Relaxed structures: CsSbN2

Hydrostatic pressure was applied to CsSbN2. The atoms and the lattice relaxed at each pressure.

CsSbN2 (Fd-3m), unstable to distortion according to a learned potential, relaxed in PBEsol (ABINIT):
{"group": "Fd-3m", "origin": 2, "cell": {"a": 8.903}, "sites": [["Cs", "8a", 0.125, 0.125, 0.125], ["N", "16d", 0, 0, 0.5], ["Sb", "8b", 0.125, 0.125, 0.625]]}

CsSbN2 (Fd-3m), unstable to distortion according to a learned potential, relaxed in r2SCAN (VASP):
{"group": "Fd-3m", "origin": 2, "cell": {"a": 8.897}, "sites": [["Cs", "8a", 0.125, 0.125, 0.125], ["N", "16d", 0, 0, 0.5], ["Sb", "8b", 0.125, 0.125, 0.625]]}

CsSbN2 (Fd-3m), unstable to distortion according to a learned potential, relaxed in PBEsol+D3 (GPAW):
{"group": "Fd-3m", "origin": 2, "cell": {"a": 8.83}, "sites": [["Cs", "8a", 0.125, 0.125, 0.125], ["N", "16d", 0, 0, 0.5], ["Sb", "8b", 0.125, 0.125, 0.625]]}

CsSbN2 (Fd-3m), unstable to distortion according to a learned potential, relaxed in r2SCAN+D3(BJ) (VASP):
{"group": "Fd-3m", "origin": 2, "cell": {"a": 8.872}, "sites": [["Cs", "8a", 0.125, 0.125, 0.125], ["N", "16d", 0, 0, 0.5], ["Sb", "8b", 0.125, 0.125, 0.625]]}

CsSbN2 (Fd-3m), unstable to distortion according to a learned potential, relaxed in OFR2 (VASP):
{"group": "Fd-3m", "origin": 2, "cell": {"a": 8.925}, "sites": [["Cs", "8a", 0.125, 0.125, 0.125], ["N", "16d", 0, 0, 0.5], ["Sb", "8b", 0.125, 0.125, 0.625]]}

CsSbN2 (Fd-3m), unstable to distortion according to a learned potential, relaxed in vdW-DF-C09 (SIESTA):
{"group": "Fd-3m", "origin": 2, "cell": {"a": 9.015}, "sites": [["Cs", "8a", 0.125, 0.125, 0.125], ["N", "16d", 0, 0, 0.5], ["Sb", "8b", 0.125, 0.125, 0.625]]}

CsSbN2 (Fd-3m), at 1 GPa, relaxed in HSE06 (VASP):
{"group": "Fd-3m", "origin": 2, "cell": {"a": 8.839}, "sites": [["Cs", "8a", 0.125, 0.125, 0.125], ["N", "16d", 0, 0, 0.5], ["Sb", "8b", 0.125, 0.125, 0.625]]}

CsSbN2 (Fd-3m), at 1 GPa, relaxed in PBEsol (ABINIT):
{"group": "Fd-3m", "origin": 2, "cell": {"a": 8.864}, "sites": [["Cs", "8a", 0.125, 0.125, 0.125], ["N", "16d", 0, 0, 0.5], ["Sb", "8b", 0.125, 0.125, 0.625]]}

CsSbN2 (Fd-3m), at 1 GPa, relaxed in r2SCAN (VASP):
{"group": "Fd-3m", "origin": 2, "cell": {"a": 8.866}, "sites": [["Cs", "8a", 0.125, 0.125, 0.125], ["N", "16d", 0, 0, 0.5], ["Sb", "8b", 0.125, 0.125, 0.625]]}

CsSbN2 (Fd-3m), at 1 GPa, relaxed in r2SCAN+D3(BJ) (VASP):
{"group": "Fd-3m", "origin": 2, "cell": {"a": 8.842}, "sites": [["Cs", "8a", 0.125, 0.125, 0.125], ["N", "16d", 0, 0, 0.5], ["Sb", "8b", 0.125, 0.125, 0.625]]}

CsSbN2 (Fd-3m), at 1 GPa, relaxed in vdW-DF-C09 (SIESTA):
{"group": "Fd-3m", "origin": 2, "cell": {"a": 8.976}, "sites": [["Cs", "8a", 0.125, 0.125, 0.125], ["N", "16d", 0, 0, 0.5], ["Sb", "8b", 0.125, 0.125, 0.625]]}

CsSbN2 (Fd-3m), at 2 GPa, relaxed in HSE06 (VASP):
{"group": "Fd-3m", "origin": 2, "cell": {"a": 8.811}, "sites": [["Cs", "8a", 0.125, 0.125, 0.125], ["N", "16d", 0, 0, 0.5], ["Sb", "8b", 0.125, 0.125, 0.625]]}

CsSbN2 (Fd-3m), at 2 GPa, relaxed in PBEsol (ABINIT):
{"group": "Fd-3m", "origin": 2, "cell": {"a": 8.831}, "sites": [["Cs", "8a", 0.125, 0.125, 0.125], ["N", "16d", 0, 0, 0.5], ["Sb", "8b", 0.125, 0.125, 0.625]]}

CsSbN2 (Fd-3m), at 2 GPa, relaxed in r2SCAN (VASP):
{"group": "Fd-3m", "origin": 2, "cell": {"a": 8.838}, "sites": [["Cs", "8a", 0.125, 0.125, 0.125], ["N", "16d", 0, 0, 0.5], ["Sb", "8b", 0.125, 0.125, 0.625]]}

CsSbN2 (Fd-3m), at 2 GPa, relaxed in r2SCAN+D3(BJ) (VASP):
{"group": "Fd-3m", "origin": 2, "cell": {"a": 8.814}, "sites": [["Cs", "8a", 0.125, 0.125, 0.125], ["N", "16d", 0, 0, 0.5], ["Sb", "8b", 0.125, 0.125, 0.625]]}

CsSbN2 (Fd-3m), at 2 GPa, relaxed in vdW-DF-C09 (SIESTA):
{"group": "Fd-3m", "origin": 2, "cell": {"a": 8.939}, "sites": [["Cs", "8a", 0.125, 0.125, 0.125], ["N", "16d", 0, 0, 0.5], ["Sb", "8b", 0.125, 0.125, 0.625]]}

CsSbN2 (Fd-3m), at 4 GPa, relaxed in HSE06 (VASP):
{"group": "Fd-3m", "origin": 2, "cell": {"a": 8.76}, "sites": [["Cs", "8a", 0.125, 0.125, 0.125], ["N", "16d", 0, 0, 0.5], ["Sb", "8b", 0.125, 0.125, 0.625]]}

CsSbN2 (Fd-3m), at 4 GPa, relaxed in PBEsol (ABINIT):
{"group": "Fd-3m", "origin": 2, "cell": {"a": 8.773}, "sites": [["Cs", "8a", 0.125, 0.125, 0.125], ["N", "16d", 0, 0, 0.5], ["Sb", "8b", 0.125, 0.125, 0.625]]}

CsSbN2 (Fd-3m), at 4 GPa, relaxed in r2SCAN (VASP):
{"group": "Fd-3m", "origin": 2, "cell": {"a": 8.785}, "sites": [["Cs", "8a", 0.125, 0.125, 0.125], ["N", "16d", 0, 0, 0.5], ["Sb", "8b", 0.125, 0.125, 0.625]]}

CsSbN2 (Fd-3m), at 4 GPa, relaxed in PBEsol+D3 (GPAW):
{"group": "Fd-3m", "origin": 2, "cell": {"a": 8.714}, "sites": [["Cs", "8a", 0.125, 0.125, 0.125], ["N", "16d", 0, 0, 0.5], ["Sb", "8b", 0.125, 0.125, 0.625]]}

CsSbN2 (Fd-3m), at 4 GPa, relaxed in r2SCAN+D3(BJ) (VASP):
{"group": "Fd-3m", "origin": 2, "cell": {"a": 8.762}, "sites": [["Cs", "8a", 0.125, 0.125, 0.125], ["N", "16d", 0, 0, 0.5], ["Sb", "8b", 0.125, 0.125, 0.625]]}

CsSbN2 (Fd-3m), at 4 GPa, relaxed in vdW-DF-C09 (SIESTA):
{"group": "Fd-3m", "origin": 2, "cell": {"a": 8.872}, "sites": [["Cs", "8a", 0.125, 0.125, 0.125], ["N", "16d", 0, 0, 0.5], ["Sb", "8b", 0.125, 0.125, 0.625]]}
